Relaxed structures: HfWRuC

In HfWRuC, every Hf atom was replaced by Al, Ti or Ta. Each began in the structure of HfWRuC, and the atoms and the lattice relaxed within its symmetry.

AlWRuC (P-6m2), relaxed in PBEsol:
{"group": "P-6m2", "cell": {"a": 2.906, "c": 13.239}, "sites": [["Al", "2i", "2/3", "1/3", 0.3523], ["C", "2g", 0, 0, 0.2605], ["Ru", "1d", "1/3", "2/3", 0.5], ["Ru", "1e", "2/3", "1/3", 0], ["W", "2h", "1/3", "2/3", 0.1638]]}

TiWRuC (P-6m2), relaxed in PBEsol:
{"group": "P-6m2", "cell": {"a": 2.941, "c": 13.272}, "sites": [["C", "2g", 0, 0, 0.255], ["Ru", "1d", "1/3", "2/3", 0.5], ["Ru", "1e", "2/3", "1/3", 0], ["Ti", "2i", "2/3", "1/3", 0.3464], ["W", "2h", "1/3", "2/3", 0.1615]]}

TaWRuC (P-6m2), relaxed in PBEsol:
{"group": "P-6m2", "cell": {"a": 3.004, "c": 13.418}, "sites": [["C", "2g", 0, 0, 0.2473], ["Ru", "1d", "1/3", "2/3", 0.5], ["Ru", "1e", "2/3", "1/3", 0], ["Ta", "2i", "2/3", "1/3", 0.3415], ["W", "2h", "1/3", "2/3", 0.1582]]}

TiWRuC (P-6m2), held on the lattice of HfWRuC, relaxed in r2SCAN:
{"group": "P-6m2", "cell": {"a": 3.053, "c": 13.655}, "sites": [["C", "2g", 0, 0, 0.2514], ["Ru", "1d", "1/3", "2/3", 0.5], ["Ru", "1e", "2/3", "1/3", 0], ["Ti", "2i", "2/3", "1/3", 0.3435], ["W", "2h", "1/3", "2/3", 0.161]]}

TiWRuC (P-6m2), held on the lattice of HfWRuC, relaxed in PBEsol:
{"group": "P-6m2", "cell": {"a": 3.034, "c": 13.608}, "sites": [["C", "2g", 0, 0, 0.2517], ["Ru", "1d", "1/3", "2/3", 0.5], ["Ru", "1e", "2/3", "1/3", 0], ["Ti", "2i", "2/3", "1/3", 0.3429], ["W", "2h", "1/3", "2/3", 0.1612]]}
